Relaxed structures: MgZnS2

Films of MgZnS2 with (11-20) faces were cut to different thicknesses. Each has the bulk's composition, and bare surfaces. Indices refer to the conventional cell of the ordered crystal (R3m). On the cubic axes of the simpler crystal in which Zn and Mg aren't told apart, (11-20) is of the type {110}. The in-plane lattice was held at the bulk's, and all atoms relaxed.

The (11-20) surface of MgZnS2 (R3m), 3.9 Å film, relaxed in PBEsol (VASP):
8
Lattice="6.7587 0 0 -2.2339 6.3485 0 0 0 14.9429" pbc="T T F"
S -0.91 5.562 6.281
S 3.679 2.053 6.532
Zn 0.988 6.274 7.197
Mg 5.307 3.57 7.429
Mg 6.424 0.396 7.514
Zn 2.105 3.099 7.746
S 2.562 5.227 8.411
S 0.207 2.388 8.661

The (11-20) surface of MgZnS2 (R3m), 5.8 Å film, relaxed in PBEsol (VASP):
12
Lattice="6.7587 0 0 -2.2339 6.3485 0 0 0 16.8857" pbc="T T F"
S -1.047 5.583 6.34
S 3.375 2.321 6.441
Mg 5.547 3.254 6.734
Zn 3.151 0.134 6.926
S 0.199 2.336 8.443
Zn 2.439 3.063 8.443
S 2.319 5.441 8.443
Mg -2.109 6.255 8.443
Zn 3.151 0.134 9.96
Mg 5.547 3.254 10.152
S 3.375 2.321 10.445
S -1.047 5.583 10.546

The (11-20) surface of MgZnS2 (R3m), 7.8 Å film, relaxed in PBEsol (VASP):
16
Lattice="6.7587 0 0 -2.2339 6.3485 0 0 0 18.8286" pbc="T T F"
S -1.023 5.584 6.26
S 3.355 2.312 6.464
Mg 5.486 3.304 6.851
Zn 3.127 0.132 6.999
Mg -2.149 6.307 8.265
Zn 2.356 3.102 8.376
S 0.142 2.364 8.53
S 2.309 5.463 8.476
S -0.975 5.538 10.298
S 3.426 2.289 10.353
Zn 1.239 6.276 10.453
Mg -1.032 3.132 10.564
Zn 2.01 3.306 11.83
Mg 6.603 0.13 11.977
S 2.238 5.487 12.365
S 0.094 2.41 12.569
